Relaxed structures: AlNbCN

Films of AlNbCN with (11-20) faces were cut to different thicknesses. Each has the bulk's composition, and bare surfaces. Indices refer to the conventional cell of the ordered crystal (P3m1). The in-plane lattice was held at the bulk's, and all atoms relaxed.

AlNbCN (P3m1), relaxed in r2SCAN:
{"group": "P3m1", "cell": {"a": 3.237, "c": 5.53}, "sites": [["Al", "1b", "1/3", "2/3", 0.9995], ["C", "1b", "1/3", "2/3", 0.3621], ["N", "1c", "2/3", "1/3", 0.8957], ["Nb", "1c", "2/3", "1/3", 0.5127]]}

The (11-20) surface of AlNbCN (P3m1), 4.8 Å film, relaxed in r2SCAN:
12
Lattice="5.5285 0 0 0 5.6082 0 0 0 16.2222" pbc="T T F"
C 3.514 0.963 6.399
N 0.686 4.76 6.647
Al 5.393 0.782 6.737
Nb 2.626 4.799 6.693
Nb 2.771 1.794 8.111
N 0.621 1.891 8.111
C 3.589 3.637 8.111
Al 0.035 3.719 8.111
Al 5.393 0.782 9.485
Nb 2.626 4.799 9.529
N 0.686 4.76 9.576
C 3.514 0.963 9.823

The (11-20) surface of AlNbCN (P3m1), 4.8 Å film, relaxed in PBEsol:
12
Lattice="5.5202 0 0 0 5.5817 0 0 0 16.2222" pbc="T T F"
C 3.49 0.964 6.402
N 0.696 4.735 6.631
Al 5.375 0.778 6.738
Nb 2.625 4.768 6.699
Nb 2.753 1.79 8.111
N 0.631 1.879 8.111
C 3.6 3.622 8.111
Al 0.054 3.707 8.111
Al 5.375 0.778 9.484
Nb 2.625 4.768 9.523
N 0.696 4.735 9.591
C 3.49 0.964 9.821

The (11-20) surface of AlNbCN (P3m1), 6.4 Å film, relaxed in r2SCAN:
16
Lattice="5.5285 0 0 0 5.6082 0 0 0 17.8333" pbc="T T F"
C 3.507 1.008 6.4
Nb 2.665 4.828 6.597
N 0.701 4.768 6.678
Al 5.361 0.762 6.805
C 3.553 3.697 8.048
Nb 2.703 1.781 8.118
N 0.616 1.871 8.11
Al 0.022 3.716 8.067
Nb 2.703 4.586 9.715
N 0.616 4.675 9.723
Al 0.022 0.912 9.767
C 3.553 0.893 9.785
Al 5.361 3.566 11.028
N 0.701 1.964 11.156
Nb 2.665 2.024 11.237
C 3.507 3.812 11.434

The (11-20) surface of AlNbCN (P3m1), 6.4 Å film, relaxed in PBEsol:
16
Lattice="5.5202 0 0 0 5.5817 0 0 0 17.8333" pbc="T T F"
C 3.474 0.998 6.405
Nb 2.657 4.789 6.608
N 0.709 4.747 6.667
Al 5.334 0.758 6.821
Nb 2.699 1.784 8.127
N 0.628 1.866 8.11
Al 0.038 3.705 8.077
C 3.561 3.68 8.054
Nb 2.699 4.575 9.706
N 0.628 4.657 9.723
Al 0.038 0.914 9.756
C 3.561 0.889 9.779
Al 5.334 3.549 11.013
N 0.709 1.956 11.166
Nb 2.657 1.998 11.225
C 3.474 3.789 11.429

The (11-20) surface of AlNbCN (P3m1), 8.1 Å film, relaxed in r2SCAN:
20
Lattice="5.5285 0 0 0 5.6082 0 0 0 19.4445" pbc="T T F"
C 3.49 0.977 6.38
Nb 2.617 4.801 6.622
N 0.668 4.772 6.718
Al 5.343 0.772 6.843
Nb 2.737 1.78 8.076
N 0.623 1.901 8.111
C 3.499 3.691 8.086
Al 5.519 3.718 8.13
Al 0.146 0.915 9.722
C 3.686 0.96 9.722
N 0.6 4.625 9.722
Nb 2.691 4.754 9.722
N 0.623 1.901 11.334
Al 5.519 3.718 11.314
Nb 2.737 1.78 11.369
C 3.499 3.691 11.359
Al 5.343 0.772 12.602
N 0.668 4.772 12.727
Nb 2.617 4.801 12.822
C 3.49 0.977 13.065

The (11-20) surface of AlNbCN (P3m1), 8.1 Å film, relaxed in PBEsol:
20
Lattice="5.5202 0 0 0 5.5817 0 0 0 19.4445" pbc="T T F"
C 3.454 0.97 6.389
Nb 2.606 4.767 6.625
N 0.671 4.752 6.715
Al 5.312 0.77 6.866
Nb 2.729 1.774 8.101
N 0.635 1.897 8.109
C 3.493 3.678 8.092
Al 5.515 3.702 8.14
Al 0.178 0.912 9.722
C 3.707 0.953 9.722
N 0.62 4.602 9.722
Nb 2.696 4.732 9.722
Nb 2.729 1.774 11.343
N 0.635 1.897 11.335
Al 5.515 3.702 11.304
C 3.493 3.678 11.353
Al 5.312 0.77 12.579
N 0.671 4.752 12.729
Nb 2.606 4.767 12.819
C 3.454 0.97 13.055

The (11-20) surface of AlNbCN (P3m1), 9.7 Å film, relaxed in r2SCAN:
24
Lattice="5.5285 0 0 0 5.6082 0 0 0 21.0556" pbc="T T F"
C 3.476 0.973 6.357
Nb 2.624 4.791 6.583
N 0.676 4.776 6.72
Al 5.325 0.76 6.858
Nb 2.718 1.808 8.043
C 3.55 3.69 8.037
N 0.608 1.88 8.148
Al 0.022 3.724 8.143
C 3.559 0.96 9.722
N 0.619 4.678 9.742
Nb 2.726 4.679 9.658
Al 0.026 0.929 9.769
N 0.619 1.874 11.313
Al 0.026 3.733 11.287
C 3.559 3.764 11.334
Nb 2.726 1.875 11.398
Al 0.022 0.92 12.912
N 0.608 4.684 12.908
C 3.55 0.886 13.018
Nb 2.718 4.612 13.012
Al 5.325 3.564 14.197
N 0.676 1.972 14.336
Nb 2.624 1.987 14.472
C 3.476 3.777 14.699

The (11-20) surface of AlNbCN (P3m1), 9.7 Å film, relaxed in PBEsol:
24
Lattice="5.5202 0 0 0 5.5817 0 0 0 21.0556" pbc="T T F"
C 3.441 0.966 6.363
Nb 2.609 4.755 6.596
N 0.678 4.753 6.72
Al 5.291 0.753 6.886
C 3.548 3.676 8.05
Nb 2.704 1.804 8.053
N 0.615 1.872 8.153
Al 0.031 3.707 8.161
C 3.562 0.963 9.722
N 0.638 4.657 9.745
Nb 2.731 4.662 9.665
Al 0.042 0.923 9.771
N 0.638 1.866 11.311
Al 0.042 3.714 11.284
C 3.562 3.754 11.334
Nb 2.731 1.871 11.39
Al 0.031 0.917 12.894
N 0.615 4.663 12.903
C 3.548 0.885 13.006
Nb 2.704 4.595 13.003
Al 5.291 3.544 14.17
N 0.678 1.962 14.336
Nb 2.609 1.964 14.459
C 3.441 3.757 14.693
